Relaxed structures from a DFT study of Zr on Ca's site in CaF2 (Fm-3m)

They can include metastable forms and reference structures, such as a clean host or a free molecule. Learned potentials proposed many of the starting structures, and made any amorphous part.

A periodic cell (Ca19F40Zr, charge +2), relaxed in r2SCAN:
60
Lattice="-2.7192 5.4383 8.1575 8.1575 5.4383 2.7192 -8.1575 5.4383 -2.7192" pbc="T T T"
F -6.917 6.677 -1.484
F -4.155 4.072 -1.339
F -4.152 6.806 -1.339
Zr 0.002 0.002 0.001
Ca -2.754 2.771 0.015
Ca 0.001 5.439 0.001
Ca -2.754 8.107 0.015
Ca -5.411 5.439 0.055
F -1.246 9.642 1.23
F 1.226 9.633 1.243
F -6.8 6.81 1.3
F 1.391 4.05 1.353
F -4.07 4.091 1.398
F -1.352 4.053 1.392
F -4.07 6.787 1.399
F -1.352 6.829 1.391
F 1.391 6.826 1.354
F -4.021 9.506 1.358
Ca 2.767 5.439 2.71
Ca -5.437 8.158 2.72
Ca -2.773 10.877 2.747
Ca 0.016 2.771 2.755
Ca -2.709 5.439 2.767
Ca 0.016 8.108 2.756
F 6.927 6.686 3.955
F -1.378 9.51 4.002
F 1.359 9.507 4.022
F -1.378 12.244 4.004
F 1.398 4.092 4.072
F -4.075 6.81 4.139
F 1.4 6.787 4.072
F 4.141 6.809 4.077
F -6.854 9.506 4.081
F -4.115 9.529 4.087
F -4.117 12.226 4.087
F -1.339 4.072 4.156
F -1.338 6.805 4.154
F -9.631 9.641 4.211
Ca 0.056 5.439 5.414
Ca -2.731 8.209 5.403
Ca 2.72 8.158 5.439
Ca -5.485 10.877 5.449
Ca -0.008 10.878 5.391
Ca -2.732 13.546 5.404
F 1.301 6.809 6.802
F -4.108 9.487 6.805
F -1.365 9.491 6.768
F 1.352 9.528 6.761
F 1.353 12.225 6.761
F -4.108 12.264 6.806
F -1.365 12.267 6.769
F -3.958 6.676 6.923
F -1.488 6.685 6.921
F 4.082 9.506 6.856
Ca 0.036 8.207 8.144
Ca 2.694 10.877 8.103
Ca 0.036 13.547 8.144
F 1.438 9.511 9.498
F 1.435 12.244 9.498
F 4.212 9.632 9.636

A periodic cell (Ca19F40Zr, atomic moments summing to 1.5 μB), relaxed in r2SCAN:
60
Lattice="-2.7192 5.4383 8.1575 8.1575 5.4383 2.7192 -8.1575 5.4383 -2.7192" pbc="T T T"
F -4.082 4.077 -1.356
F -6.801 6.797 -1.363
F -4.081 6.801 -1.356
Zr 0.001 0.001 0.001
Ca -2.717 2.718 0.001
Ca -5.438 5.439 -0.002
Ca 0.002 5.44 0.001
Ca -2.717 8.161 0.003
F -4.076 4.081 1.362
F -1.36 4.079 1.363
F 1.364 4.079 1.361
F -6.794 6.8 1.356
F -4.076 6.797 1.362
F -1.36 6.799 1.363
F 1.364 6.799 1.362
F -4.074 9.516 1.364
F -1.355 9.52 1.357
F 1.356 9.52 1.357
Ca 0.003 2.719 2.719
Ca -2.719 5.439 2.728
Ca 2.728 5.439 2.721
Ca -5.438 8.158 2.719
Ca 0.002 8.16 2.718
Ca -2.716 10.877 2.718
F -1.356 4.077 4.082
F 1.363 4.081 4.077
F -4.082 6.801 4.083
F -1.356 6.801 4.083
F 1.363 6.798 4.078
F 4.084 6.801 4.083
F 6.803 6.797 4.076
F -9.52 9.52 4.083
F -6.801 9.516 4.076
F -4.081 9.519 4.081
F -1.362 9.516 4.076
F 1.363 9.516 4.075
F -4.081 12.236 4.082
F -1.362 12.239 4.075
Ca -0.002 5.438 5.44
Ca -2.72 8.157 5.441
Ca 2.72 8.159 5.438
Ca -5.445 10.877 5.439
Ca 0.002 10.878 5.431
Ca -2.718 13.598 5.441
F -4.074 6.797 6.802
F -1.362 6.797 6.802
F 1.356 6.801 6.796
F -4.081 9.517 6.798
F -1.357 9.517 6.795
F 1.359 9.518 6.796
F 4.076 9.515 6.803
F -4.082 12.238 6.798
F -1.357 12.237 6.795
F 1.359 12.236 6.796
Ca -0.001 8.157 8.158
Ca 2.721 10.878 8.161
Ca -0.002 13.598 8.157
F 1.364 9.515 9.515
F 4.084 9.519 9.521
F 1.364 12.239 9.514

A periodic cell (Ca19F40Zr, charge +1, atomic moments summing to 0.8 μB), relaxed in r2SCAN:
60
Lattice="-2.7192 5.4383 8.1575 8.1575 5.4383 2.7192 -8.1575 5.4383 -2.7192" pbc="T T T"
F -6.876 6.753 -1.438
F -4.121 4.076 -1.346
F -4.121 6.803 -1.346
Zr 0.001 0.001 0.001
Ca -2.737 2.749 0.008
Ca -5.433 5.439 0.02
Ca 0.001 5.439 0.001
Ca -2.737 8.129 0.008
F -6.798 6.807 1.323
F -1.28 9.564 1.28
F 1.279 9.561 1.28
F -4.078 4.087 1.379
F -1.357 4.069 1.381
F 1.381 4.068 1.359
F -4.078 6.79 1.379
F -1.358 6.81 1.38
F 1.38 6.809 1.359
F -4.041 9.51 1.36
Ca 0.008 2.749 2.738
Ca -2.717 5.439 2.748
Ca 2.749 5.439 2.719
Ca 0.008 8.129 2.738
Ca -5.437 8.158 2.72
Ca -2.737 10.877 2.724
F 6.88 6.755 3.998
F -1.371 9.513 4.036
F 1.36 9.51 4.042
F -1.371 12.241 4.036
F -1.346 4.075 4.122
F 1.379 4.088 4.079
F -4.077 6.807 4.116
F -1.346 6.803 4.123
F 1.38 6.791 4.079
F 4.117 6.806 4.079
F -6.834 9.51 4.08
F -4.097 9.526 4.079
F -4.097 12.229 4.079
F -9.595 9.563 4.159
Ca 0.02 5.439 5.435
Ca -2.726 8.187 5.42
Ca 2.72 8.158 5.439
Ca -5.466 10.877 5.44
Ca 0 10.877 5.411
Ca -2.725 13.568 5.42
F 1.323 6.806 6.799
F -4.098 9.506 6.8
F -1.36 9.507 6.778
F 1.361 9.526 6.779
F 4.08 9.51 6.836
F -4.098 12.248 6.8
F -1.36 12.249 6.778
F 1.36 12.229 6.78
F -3.998 6.753 6.878
F -1.439 6.755 6.88
Ca 2.716 10.877 8.14
Ca 0.02 8.187 8.151
Ca 0.019 13.568 8.151
F 1.404 9.514 9.505
F 1.403 12.242 9.505
F 4.161 9.561 9.598

A periodic cell (Ca38F78Zr, charge +2), relaxed in r2SCAN:
117
Lattice="-8.1575 5.4383 8.1575 -8.1575 -8.1575 5.4383 8.1575 5.4383 8.1575" pbc="T T T"
Zr -0.001 0 0
F -1.242 -1.231 1.237
Ca -2.765 -0.002 2.77
F -1.361 -1.359 4.026
F -1.363 1.372 4.009
F 1.365 1.371 4.008
F -4.072 -4.072 4.078
F -4.083 -1.365 4.084
F -4.085 1.359 4.085
Ca -5.392 -5.388 5.44
Ca -5.444 -0.016 5.438
Ca -0.001 0.006 5.427
Ca -2.716 2.724 5.434
Ca 2.719 2.727 5.435
Ca -2.714 -2.718 5.455
F -6.921 -6.92 6.673
F -6.797 -4.129 6.796
F -4.078 -4.072 6.804
F -6.81 -1.359 6.799
F -4.079 -1.359 6.796
F -1.349 -1.361 6.798
F -6.797 1.409 6.799
F -4.078 1.356 6.792
F -1.359 1.361 6.76
F 1.359 1.36 6.759
F -4.14 4.077 6.789
F -1.382 4.091 6.793
F 1.383 4.089 6.791
F 4.147 4.076 6.793
F -6.917 4.199 6.928
Ca -2.714 0.001 8.139
Ca 0 2.733 8.129
Ca -8.157 -5.377 8.208
Ca -5.445 -2.702 8.158
Ca -8.158 0.012 8.164
Ca -5.39 2.669 8.155
Ca -2.73 5.439 8.159
Ca 2.731 5.438 8.156
F -6.928 4.2 9.402
F -9.516 -4.053 9.521
F -6.798 -4.054 9.522
F -4.084 -4.078 9.507
F -4.083 -1.353 9.512
F -9.515 -1.321 9.52
F -6.799 -1.321 9.518
F -9.52 1.43 9.528
F -6.796 1.429 9.53
F -4.073 1.353 9.516
F -1.36 1.364 9.494
F 1.36 1.363 9.491
F -4.145 4.073 9.519
F -1.382 4.073 9.504
F 1.38 4.073 9.507
F 4.142 4.073 9.519
F -1.362 -1.362 9.563
Ca -2.767 -2.715 10.827
Ca 0 0.049 10.811
Ca -8.156 -2.693 10.892
Ca -10.875 0.004 10.884
Ca -5.44 0.003 10.885
Ca -8.157 2.669 10.942
Ca -2.717 2.716 10.868
Ca 2.718 2.715 10.869
Ca -5.39 5.434 10.927
Ca -0.001 5.412 10.861
F -12.302 -1.354 12.234
F -9.538 -1.354 12.246
F -6.777 -1.354 12.249
F -4.014 -1.353 12.234
F -1.361 1.289 12.223
F 1.363 1.29 12.225
F -4.084 1.367 12.237
F -1.358 4.039 12.236
F 1.359 4.041 12.233
F -6.795 4.081 12.19
F -4.074 4.072 12.241
F -4.073 6.797 12.246
F -1.359 6.774 12.231
F 1.359 6.772 12.232
F -9.518 1.355 12.262
F -6.797 1.356 12.259
F -1.238 -1.486 12.356
Ca 0 8.096 13.545
Ca -8.157 -0.014 13.624
Ca -2.767 0.05 13.598
Ca -5.443 2.719 13.614
Ca 0.001 2.707 13.589
Ca -2.713 5.421 13.595
F -1.231 -1.474 14.83
F -4.079 6.792 14.949
F -12.302 -1.356 14.96
F -9.539 -1.37 14.962
F -6.773 -1.372 14.961
F -4.015 -1.358 14.964
F -1.361 1.311 14.954
F -9.516 1.359 14.993
F -6.798 1.358 14.994
F -4.079 1.364 14.961
F -6.808 4.08 14.955
F -4.077 4.079 14.957
F -1.347 4.079 14.955
F -1.361 6.847 14.957
F -1.227 9.633 15.076
Ca -10.876 -0.008 16.318
Ca -5.441 -0.005 16.319
Ca -8.156 2.712 16.326
Ca -2.713 2.735 16.315
Ca -5.444 5.438 16.298
Ca -2.766 8.108 16.313
F -9.523 1.348 17.744
F -6.794 1.347 17.746
F -4.072 1.36 17.669
F -6.795 4.077 17.726
F -4.073 4.085 17.669
F -4.085 6.791 17.675
Ca -5.392 2.722 18.982
F -6.925 3.955 20.512

A periodic cell (Ca38F78Zr, atomic moments summing to 1.5 μB), relaxed in r2SCAN:
117
Lattice="-8.1575 5.4383 8.1575 -8.1575 -8.1575 5.4383 8.1575 5.4383 8.1575" pbc="T T T"
Zr -0.001 0 0
F -1.362 -1.361 1.363
Ca -2.718 0.001 2.72
F -4.079 -4.079 4.078
F -4.08 -1.359 4.081
F -1.363 -1.362 4.076
F -4.079 1.359 4.077
F -1.363 1.362 4.079
F 1.363 1.361 4.076
Ca -5.439 -5.44 5.438
Ca -2.721 -2.719 5.44
Ca -5.44 -0.001 5.437
Ca 0 -0.001 5.432
Ca -2.72 2.719 5.437
Ca 2.72 2.718 5.438
F -6.798 -6.796 6.801
F -6.794 -4.082 6.8
F -4.08 -4.077 6.8
F -6.803 -1.36 6.799
F -4.08 -1.359 6.797
F -1.358 -1.359 6.799
F -6.795 1.363 6.793
F -4.081 1.359 6.797
F -1.36 1.359 6.795
F 1.359 1.359 6.797
F -6.798 4.076 6.797
F -4.081 4.076 6.793
F -1.361 4.078 6.798
F 1.362 4.079 6.797
F 4.08 4.077 6.797
Ca -8.159 -5.439 8.158
Ca -5.439 -2.717 8.158
Ca -8.158 0.007 8.157
Ca -2.721 0.001 8.156
Ca -5.439 2.72 8.157
Ca 0 2.719 8.156
Ca -2.727 5.438 8.156
Ca 2.725 5.439 8.159
F -9.517 -4.077 9.517
F -6.798 -4.079 9.517
F -4.079 -4.078 9.517
F -9.517 -1.358 9.519
F -6.798 -1.358 9.516
F -4.08 -1.358 9.518
F -1.363 -1.356 9.519
F -9.52 1.362 9.518
F -6.796 1.363 9.52
F -4.079 1.36 9.515
F -1.36 1.359 9.516
F 1.361 1.359 9.514
F -6.797 4.076 9.518
F -4.082 4.077 9.52
F -1.361 4.078 9.515
F 1.36 4.079 9.518
F 4.082 4.076 9.519
Ca -8.157 -2.719 10.878
Ca -2.719 -2.719 10.877
Ca -10.877 0 10.877
Ca -5.439 0.001 10.877
Ca 0.001 0 10.877
Ca -8.159 2.719 10.877
Ca -2.72 2.718 10.877
Ca 2.718 2.719 10.877
Ca -5.439 5.437 10.876
Ca -0.002 5.438 10.876
F -12.24 -1.357 12.234
F -9.518 -1.36 12.236
F -6.797 -1.359 12.239
F -4.076 -1.357 12.234
F -1.362 -1.357 12.236
F -9.519 1.36 12.239
F -6.798 1.36 12.237
F -4.08 1.359 12.239
F -1.362 1.356 12.233
F 1.362 1.357 12.236
F -6.795 4.075 12.235
F -4.079 4.077 12.236
F -1.361 4.076 12.237
F 1.358 4.077 12.235
F -4.08 6.797 12.236
F -1.361 6.797 12.236
F 1.358 6.797 12.238
Ca -8.158 0 13.597
Ca -2.718 0 13.597
Ca -5.438 2.718 13.598
Ca -0.001 2.712 13.596
Ca -2.72 5.436 13.596
Ca -0.003 8.159 13.596
F -12.239 -1.358 14.957
F -9.52 -1.36 14.956
F -6.797 -1.359 14.956
F -4.077 -1.357 14.96
F -1.361 -1.358 14.957
F -9.517 1.36 14.957
F -6.799 1.36 14.959
F -4.078 1.36 14.957
F -1.363 1.357 14.961
F -6.801 4.078 14.955
F -4.079 4.078 14.957
F -1.356 4.079 14.955
F -4.079 6.796 14.953
F -1.364 6.8 14.953
F -1.361 9.515 14.953
Ca -10.878 0.001 16.316
Ca -5.439 0 16.316
Ca -8.159 2.72 16.322
Ca -2.719 2.72 16.316
Ca -5.438 5.438 16.314
Ca -2.719 8.158 16.314
F -9.522 1.358 17.677
F -6.795 1.357 17.676
F -4.08 1.361 17.677
F -6.795 4.081 17.678
F -4.079 4.078 17.673
F -4.08 6.799 17.675
Ca -5.44 2.72 19.035
F -6.797 4.079 20.391

A periodic cell (Ca38F78Zr, charge +1, atomic moments summing to 0.8 μB), relaxed in r2SCAN:
117
Lattice="-8.1575 5.4383 8.1575 -8.1575 -8.1575 5.4383 8.1575 5.4383 8.1575" pbc="T T T"
Zr 0 0 0
F -1.284 -1.312 1.286
Ca -2.727 0 2.73
F -1.362 -1.36 4.045
F -1.361 1.367 4.041
F 1.363 1.365 4.037
F -4.078 -4.078 4.083
F -4.074 -1.356 4.076
F -4.074 1.353 4.074
Ca -5.421 -5.416 5.439
Ca -2.716 -2.719 5.445
Ca -5.44 -0.007 5.435
Ca 0.002 0.001 5.425
Ca -2.723 2.723 5.433
Ca 2.723 2.721 5.432
F -6.875 -6.844 6.725
F -6.793 -4.105 6.799
F -4.079 -4.078 6.8
F -6.805 -1.36 6.798
F -4.078 -1.359 6.796
F -1.352 -1.359 6.797
F -6.793 1.386 6.794
F -4.08 1.359 6.797
F -1.36 1.36 6.775
F 1.359 1.36 6.778
F -4.119 4.074 6.793
F -1.372 4.083 6.796
F 1.375 4.084 6.795
F 4.117 4.075 6.795
F -6.875 4.125 6.874
Ca -2.716 0 8.15
Ca 0 2.725 8.142
Ca -8.157 -5.412 8.175
Ca -5.439 -2.711 8.159
Ca -8.158 0.009 8.158
Ca -5.42 2.697 8.157
Ca -2.736 5.438 8.156
Ca 2.736 5.439 8.159
F -6.874 4.125 9.442
F -9.514 -4.072 9.517
F -6.799 -4.072 9.518
F -4.075 -4.072 9.52
F -4.074 -1.36 9.52
F -1.363 -1.357 9.549
F -9.518 -1.343 9.52
F -6.795 -1.343 9.517
F -9.521 1.39 9.524
F -6.795 1.391 9.525
F -4.077 1.359 9.511
F -1.357 1.36 9.509
F 1.358 1.36 9.507
F -4.118 4.075 9.522
F -1.373 4.077 9.509
F 1.371 4.077 9.511
F 4.119 4.075 9.52
Ca -8.157 -2.707 10.883
Ca -2.729 -2.718 10.866
Ca -10.88 0.002 10.88
Ca -5.436 0.004 10.88
Ca 0 0.022 10.852
Ca -8.158 2.698 10.901
Ca -2.722 2.716 10.874
Ca 2.723 2.717 10.873
Ca -5.428 5.437 10.887
Ca -0.001 5.426 10.87
F -12.277 -1.356 12.234
F -9.529 -1.358 12.242
F -6.784 -1.358 12.244
F -4.04 -1.356 12.232
F -1.363 1.327 12.228
F 1.363 1.329 12.23
F -9.516 1.359 12.247
F -6.8 1.359 12.244
F -4.081 1.36 12.242
F -6.795 4.076 12.204
F -4.083 4.079 12.233
F -1.362 4.062 12.236
F 1.36 4.062 12.233
F -4.083 6.791 12.234
F -1.359 6.791 12.235
F 1.357 6.791 12.236
F -1.284 -1.407 12.31
Ca -8.158 -0.006 13.611
Ca -2.737 0.022 13.596
Ca -5.442 2.719 13.603
Ca 0 2.71 13.595
Ca -2.719 5.43 13.594
Ca 0 8.131 13.578
F -1.282 -1.405 14.879
F -12.274 -1.356 14.959
F -9.532 -1.365 14.959
F -6.785 -1.364 14.958
F -4.038 -1.355 14.961
F -1.364 1.334 14.959
F -9.517 1.359 14.975
F -6.798 1.359 14.978
F -4.077 1.36 14.957
F -6.806 4.078 14.956
F -4.08 4.077 14.958
F -1.353 4.079 14.955
F -4.078 6.797 14.953
F -1.365 6.824 14.954
F -1.282 9.563 15.029
Ca -10.88 -0.002 16.321
Ca -5.435 -0.004 16.32
Ca -8.16 2.718 16.328
Ca -2.718 2.726 16.318
Ca -5.442 5.437 16.308
Ca -2.737 8.135 16.314
F -9.521 1.354 17.717
F -6.796 1.352 17.712
F -4.084 1.366 17.679
F -6.796 4.079 17.709
F -4.084 4.076 17.677
F -4.08 6.797 17.671
Ca -5.431 2.718 19.023
F -6.874 4.032 20.468

A periodic cell (Ca19F40Zr, charge +2), relaxed in HSE06:
60
Lattice="-2.7192 5.4383 8.1575 8.1575 5.4383 2.7192 -8.1575 5.4383 -2.7192" pbc="T T T"
F -6.926 6.67 -1.489
F -4.158 4.071 -1.335
F -4.155 6.807 -1.335
Zr 0.003 0.001 0.001
Ca -2.756 2.773 0.016
Ca 0.001 5.439 0.001
Ca -2.756 8.105 0.016
Ca -5.41 5.439 0.057
F -1.237 9.648 1.223
F 1.22 9.639 1.235
F -6.798 6.812 1.296
F 1.396 4.049 1.354
F -4.07 4.092 1.4
F -1.352 4.052 1.396
F -4.07 6.786 1.401
F -1.352 6.83 1.396
F 1.396 6.826 1.354
F -4.016 9.505 1.359
Ca 2.775 5.439 2.712
Ca -5.438 8.158 2.72
Ca -2.775 10.877 2.747
Ca 0.016 2.772 2.757
Ca -2.71 5.439 2.774
Ca 0.017 8.106 2.758
F 6.932 6.678 3.947
F -1.382 9.509 3.999
F 1.36 9.505 4.017
F -1.383 12.245 4.001
F 1.4 4.092 4.072
F -4.076 6.812 4.144
F 1.402 6.786 4.072
F 4.145 6.811 4.078
F -6.859 9.504 4.08
F -4.117 9.53 4.088
F -4.119 12.225 4.087
F -1.335 4.071 4.159
F -1.334 6.806 4.157
F -9.639 9.647 4.216
Ca 0.058 5.439 5.413
Ca -2.732 8.211 5.402
Ca 2.72 8.158 5.439
Ca -5.493 10.877 5.448
Ca -0.008 10.878 5.384
Ca -2.734 13.544 5.401
F 1.296 6.811 6.8
F -4.113 9.487 6.805
F -1.365 9.491 6.763
F 1.352 9.53 6.759
F 1.352 12.224 6.758
F -4.113 12.265 6.805
F -1.365 12.268 6.763
F -3.949 6.67 6.929
F -1.492 6.678 6.93
F 4.08 9.505 6.861
Ca 0.038 8.21 8.143
Ca 2.693 10.877 8.101
Ca 0.038 13.545 8.143
F 1.441 9.51 9.494
F 1.438 12.245 9.493
F 4.22 9.64 9.644

A periodic cell (Ca19F40Zr, charge +1, net moment 1 μB), relaxed in HSE06:
60
Lattice="-2.7192 5.4383 8.1575 8.1575 5.4383 2.7192 -8.1575 5.4383 -2.7192" pbc="T T T"
F -6.876 6.753 -1.438
F -4.121 4.076 -1.346
F -4.121 6.803 -1.346
Zr 0.001 0.001 0.001
Ca -2.737 2.749 0.008
Ca -5.433 5.439 0.02
Ca 0.001 5.439 0.001
Ca -2.737 8.129 0.008
F -6.798 6.807 1.323
F -1.28 9.564 1.28
F 1.279 9.561 1.28
F -4.078 4.087 1.379
F -1.357 4.069 1.381
F 1.381 4.068 1.359
F -4.078 6.79 1.379
F -1.358 6.81 1.38
F 1.38 6.809 1.359
F -4.041 9.51 1.36
Ca 0.008 2.749 2.738
Ca -2.717 5.439 2.748
Ca 2.749 5.439 2.719
Ca 0.008 8.129 2.738
Ca -5.437 8.158 2.72
Ca -2.737 10.877 2.724
F 6.88 6.755 3.998
F -1.371 9.513 4.036
F 1.36 9.51 4.042
F -1.371 12.241 4.036
F -1.346 4.075 4.122
F 1.379 4.088 4.079
F -4.077 6.807 4.116
F -1.346 6.803 4.123
F 1.38 6.791 4.079
F 4.117 6.806 4.079
F -6.834 9.51 4.08
F -4.097 9.526 4.079
F -4.097 12.229 4.079
F -9.595 9.563 4.159
Ca 0.02 5.439 5.435
Ca -2.726 8.187 5.42
Ca 2.72 8.158 5.439
Ca -5.466 10.877 5.44
Ca 0 10.877 5.411
Ca -2.725 13.568 5.42
F 1.323 6.806 6.799
F -4.098 9.506 6.8
F -1.36 9.507 6.778
F 1.361 9.526 6.779
F 4.08 9.51 6.836
F -4.098 12.248 6.8
F -1.36 12.249 6.778
F 1.36 12.229 6.78
F -3.998 6.753 6.878
F -1.439 6.755 6.88
Ca 2.716 10.877 8.14
Ca 0.02 8.187 8.151
Ca 0.019 13.568 8.151
F 1.404 9.514 9.505
F 1.403 12.242 9.505
F 4.161 9.561 9.598

A periodic cell (Ca19F40Zr, net moment 2 μB), relaxed in HSE06:
60
Lattice="-2.7192 5.4383 8.1575 8.1575 5.4383 2.7192 -8.1575 5.4383 -2.7192" pbc="T T T"
F -4.082 4.077 -1.356
F -6.801 6.797 -1.363
F -4.081 6.801 -1.356
Zr 0.001 0.001 0.001
Ca -2.717 2.718 0.001
Ca -5.438 5.439 -0.002
Ca 0.002 5.44 0.001
Ca -2.717 8.161 0.003
F -4.076 4.081 1.362
F -1.36 4.079 1.363
F 1.364 4.079 1.361
F -6.794 6.8 1.356
F -4.076 6.797 1.362
F -1.36 6.799 1.363
F 1.364 6.799 1.362
F -4.074 9.516 1.364
F -1.355 9.52 1.357
F 1.356 9.52 1.357
Ca 0.003 2.719 2.719
Ca -2.719 5.439 2.728
Ca 2.728 5.439 2.721
Ca -5.438 8.158 2.719
Ca 0.002 8.16 2.718
Ca -2.716 10.877 2.718
F -1.356 4.077 4.082
F 1.363 4.081 4.077
F -4.082 6.801 4.083
F -1.356 6.801 4.083
F 1.363 6.798 4.078
F 4.084 6.801 4.083
F 6.803 6.797 4.076
F -9.52 9.52 4.083
F -6.801 9.516 4.076
F -4.081 9.519 4.081
F -1.362 9.516 4.076
F 1.363 9.516 4.075
F -4.081 12.236 4.082
F -1.362 12.239 4.075
Ca -0.002 5.438 5.44
Ca -2.72 8.157 5.441
Ca 2.72 8.159 5.438
Ca -5.445 10.877 5.439
Ca 0.002 10.878 5.431
Ca -2.718 13.598 5.441
F -4.074 6.797 6.802
F -1.362 6.797 6.802
F 1.356 6.801 6.796
F -4.081 9.517 6.798
F -1.357 9.517 6.795
F 1.359 9.518 6.796
F 4.076 9.515 6.803
F -4.082 12.238 6.798
F -1.357 12.237 6.795
F 1.359 12.236 6.796
Ca -0.001 8.157 8.158
Ca 2.721 10.878 8.161
Ca -0.002 13.598 8.157
F 1.364 9.515 9.515
F 4.084 9.519 9.521
F 1.364 12.239 9.514

A periodic cell (Ca19F40Zr, charge +2), relaxed in DD-RSH-CAM:
60
Lattice="-2.7192 5.4383 8.1575 8.1575 5.4383 2.7192 -8.1575 5.4383 -2.7192" pbc="T T T"
F -6.935 6.66 -1.498
F -4.157 4.07 -1.334
F -4.154 6.808 -1.334
Zr 0.004 0.001 0.001
Ca -2.756 2.772 0.016
Ca 0 5.439 0.001
Ca -2.756 8.106 0.016
Ca -5.41 5.439 0.056
F 1.209 9.649 1.227
F -1.229 9.659 1.213
F -6.797 6.811 1.295
F 1.397 4.048 1.355
F -4.071 4.091 1.399
F -1.353 4.051 1.397
F -4.071 6.786 1.4
F -1.353 6.832 1.397
F 1.397 6.828 1.355
F -4.015 9.505 1.361
Ca 2.775 5.439 2.715
Ca -5.438 8.158 2.72
Ca -2.774 10.877 2.748
Ca 0.016 2.771 2.758
Ca -2.713 5.439 2.775
Ca 0.018 8.107 2.758
F 6.942 6.668 3.937
F -1.383 9.508 4
F 1.361 9.505 4.016
F -1.384 12.246 4.002
F 1.398 4.092 4.072
F -4.077 6.812 4.145
F 1.4 6.787 4.073
F 4.146 6.811 4.079
F -6.859 9.504 4.079
F -4.116 9.53 4.087
F -4.117 12.225 4.087
F -1.334 4.07 4.158
F -1.333 6.807 4.156
F -9.647 9.657 4.227
Ca 0.057 5.439 5.413
Ca -2.732 8.209 5.401
Ca 2.72 8.158 5.439
Ca -5.494 10.877 5.445
Ca -0.005 10.878 5.383
Ca -2.734 13.545 5.401
F 1.295 6.811 6.799
F -4.114 9.485 6.804
F -1.364 9.489 6.762
F 1.353 9.53 6.761
F 1.353 12.224 6.76
F -4.114 12.266 6.804
F -1.364 12.269 6.762
F -3.94 6.659 6.938
F -1.502 6.668 6.94
F 4.079 9.505 6.862
Ca 0.039 8.208 8.143
Ca 2.693 10.877 8.101
Ca 0.039 13.547 8.142
F 1.44 9.509 9.493
F 1.437 12.246 9.492
F 4.23 9.65 9.652

A periodic cell (Ca19F40Zr, charge +1, net moment 1 μB), relaxed in DD-RSH-CAM:
60
Lattice="-2.7192 5.4383 8.1575 8.1575 5.4383 2.7192 -8.1575 5.4383 -2.7192" pbc="T T T"
F -6.887 6.735 -1.449
F -4.121 4.075 -1.347
F -4.121 6.803 -1.347
Zr 0.001 0.001 0.001
Ca -2.733 2.744 0.008
Ca -5.428 5.439 0.02
Ca 0.001 5.439 0.001
Ca -2.733 8.134 0.009
F -6.798 6.803 1.321
F -1.269 9.582 1.27
F 1.269 9.58 1.269
F -4.076 4.084 1.378
F -1.355 4.064 1.38
F 1.381 4.063 1.357
F -4.076 6.794 1.378
F -1.355 6.815 1.38
F 1.38 6.814 1.357
F -4.038 9.513 1.359
Ca 0.009 2.744 2.735
Ca -2.717 5.439 2.743
Ca 2.743 5.439 2.719
Ca 0.009 8.134 2.735
Ca -5.438 8.158 2.72
Ca -2.738 10.877 2.729
F 6.89 6.736 3.988
F -1.37 9.513 4.036
F 1.36 9.514 4.04
F -1.371 12.241 4.036
F -1.347 4.075 4.122
F 1.378 4.085 4.078
F -4.077 6.804 4.119
F -1.347 6.803 4.123
F 1.379 6.794 4.078
F 4.12 6.803 4.079
F -6.836 9.513 4.08
F -4.095 9.523 4.081
F -4.096 12.232 4.081
F -9.606 9.582 4.17
Ca 0.021 5.439 5.43
Ca -2.726 8.182 5.424
Ca 2.72 8.158 5.439
Ca -5.461 10.877 5.44
Ca 0 10.877 5.416
Ca -2.726 13.572 5.424
F 1.321 6.803 6.8
F -4.098 9.502 6.802
F -1.362 9.503 6.779
F 1.359 9.523 6.781
F 4.081 9.513 6.838
F 1.359 12.232 6.781
F -4.097 12.252 6.802
F -1.362 12.253 6.779
F -3.988 6.735 6.888
F -1.45 6.736 6.89
Ca 2.711 10.878 8.138
Ca 0.016 8.182 8.15
Ca 0.016 13.572 8.15
F 1.404 9.514 9.506
F 1.403 12.241 9.506
F 4.171 9.58 9.609

A periodic cell (Ca19F40Zr, net moment 2 μB), relaxed in DD-RSH-CAM:
60
Lattice="-2.7192 5.4383 8.1575 8.1575 5.4383 2.7192 -8.1575 5.4383 -2.7192" pbc="T T T"
F -4.082 4.077 -1.356
F -6.801 6.797 -1.363
F -4.081 6.801 -1.356
Zr 0.001 0.001 0.001
Ca -2.717 2.718 0.001
Ca -5.438 5.439 -0.002
Ca 0.002 5.44 0.001
Ca -2.717 8.161 0.003
F -4.076 4.081 1.362
F -1.36 4.079 1.363
F 1.364 4.079 1.361
F -6.794 6.8 1.356
F -4.076 6.797 1.362
F -1.36 6.799 1.363
F 1.364 6.799 1.362
F -4.074 9.516 1.364
F -1.355 9.52 1.357
F 1.356 9.52 1.357
Ca 0.003 2.719 2.719
Ca -2.719 5.439 2.728
Ca 2.728 5.439 2.721
Ca -5.438 8.158 2.719
Ca 0.002 8.16 2.718
Ca -2.716 10.877 2.718
F -1.356 4.077 4.082
F 1.363 4.081 4.077
F -4.082 6.801 4.083
F -1.356 6.801 4.083
F 1.363 6.798 4.078
F 4.084 6.801 4.083
F 6.803 6.797 4.076
F -9.52 9.52 4.083
F -6.801 9.516 4.076
F -4.081 9.519 4.081
F -1.362 9.516 4.076
F 1.363 9.516 4.075
F -4.081 12.236 4.082
F -1.362 12.239 4.075
Ca -0.002 5.438 5.44
Ca -2.72 8.157 5.441
Ca 2.72 8.159 5.438
Ca -5.445 10.877 5.439
Ca 0.002 10.878 5.431
Ca -2.718 13.598 5.441
F -4.074 6.797 6.802
F -1.362 6.797 6.802
F 1.356 6.801 6.796
F -4.081 9.517 6.798
F -1.357 9.517 6.795
F 1.359 9.518 6.796
F 4.076 9.515 6.803
F -4.082 12.238 6.798
F -1.357 12.237 6.795
F 1.359 12.236 6.796
Ca -0.001 8.157 8.158
Ca 2.721 10.878 8.161
Ca -0.002 13.598 8.157
F 1.364 9.515 9.515
F 4.084 9.519 9.521
F 1.364 12.239 9.514
